NbZrInAl (P4mm)

This crystal was derived from HfZrInAl (P4mm) by replacing Hf by Nb.

Method
Our DFT code relaxed the cell in r2SCAN, with our DFT code's soft PAW datasets, plane waves to 500 eV, Gaussian smearing of 0.1 eV. That geometry also served for RPA@r2SCAN (VASP). A copy was also relaxed with the hybrid HSE06 (our DFT code) and PBEsol (our DFT code).

Computing times, on virtual CPUs of a shared AMD EPYC server
Method | k-points | One run
r2SCAN (our DFT code) | 12×12×4 | 41 s on 1 CPU
r2SCAN (VASP) | 12×12×4 | not given
PBEsol (our DFT code) | 12×12×4 | 26 s on 1 CPU
MVS (VASP) | 12×12×4 | not given
r2SCAN+SOC (our DFT code) | 12×12×4 | 69 s on 1 CPU
HSE06 (our DFT code) | 10×10×3 | 62 s on 2 CPUs
RPA@r2SCAN (VASP) | n/a | not given
PBEsol+DMFT (w2dynamics) | 18×18×6 | not given
One run is the wall time to compute the 4-atom cell from scratch, at fixed geometry with those k-points, plus any analysis of its bands, orbitals and charges, which differs between methods. The RPA's time for a cell covers about twenty starts of its program, on the primitive cell and several k-meshes, which count as one run. DMFT's k-points and times are for primitive cells, which can have fewer atoms, and one run covers its bands and all the iterations of its loop.

The RPA's numerical error is about 5 meV per atom in a crystal with a clear gap and 15 in one without, or at times three times that, so it doesn't resolve smaller differences. The Fermi velocity is from interpolated bands, which at times puts it 10 to 20% too low. HSE06 tends to make a metal's bands too wide and its moments too large, so a GGA is often nearer to measurement. The density of states is a broadened average over interpolated bands, and can be 20% or more from the value at the Fermi level itself.

Properties
Formation energy (eV/atom): r2SCAN gives −0.323, HSE06 gives −0.332, PBEsol gives −0.271, RPA@r2SCAN gives −0.297
Volume per atom (Å³): r2SCAN gives 19.24, HSE06 gives 19.07, PBEsol gives 18.75
Density of states at E_F (states/eV per atom): r2SCAN gives 0.47, HSE06 gives 0.35, PBEsol gives 0.52
Highest phonon at Γ (cm⁻¹): PBEsol gives 329
Mean Fermi velocity (10⁵ m/s): r2SCAN gives 4.3, HSE06 gives 5.2, PBEsol gives 4.1

It has no band gap in r2SCAN, and the states at the Fermi level are mainly Zr d and Nb d. It has none in HSE06 either. With 16×16×6 k-points in place of 12×12×4, r2SCAN gives a mean Fermi velocity of 4.8 × 10⁵ m/s. Dynamical mean-field theory (PBEsol+DMFT in w2dynamics; U = 3 eV and J = 0.48 eV on Nb d) describes the paramagnet at 600 K. Such results depend on U and J. The paramagnet is a Fermi liquid. It has a mass enhancement of 1.0 and no large unscreened d moment.

Stability
At 0 K, PBEsol finds no imaginary vibration at the zone centre.

Structure
The crystal is tetragonal (P4mm). Its primitive cell in fractional coordinates:
a, b, c = 3.003, 3.003, 8.535 Å; α, β, γ = 90°, 90°, 90°
Al 0.5 0.5 0.22
Zr 0 0 0.4581
In 0.5 0.5 0.7373
Nb 0 0 0.9985